Relaxed structures: NbReSe4

In NbReSe4, a fraction x of the Re atoms was replaced by W. Every composition used one cell of 12 atoms with 2 of these sites, and the atoms and the lattice relaxed.

Nb2ReWSe8 (Cm), relaxed in rVV10:
{"group": "Cm", "cell": {"a": 11.846, "b": 6.833, "c": 7.551, "beta": 121.39}, "sites": [["Nb", "4b", 0.415, 0.2516, 0.0006], ["Re", "2a", 0.1679, 0, 0.0004], ["Se", "2a", 0.2426, 0.5, 0.733], ["Se", "2a", 0.2429, 0, 0.737], ["Se", "2a", 0.4178, 0, 0.2634], ["Se", "2a", 0.4198, 0.5, 0.2664], ["Se", "4b", 0.0005, 0.2491, 0.7428], ["Se", "4b", 0.1717, 0.2491, 0.2583], ["W", "2a", 0.1693, 0.5, 0.0005]]}
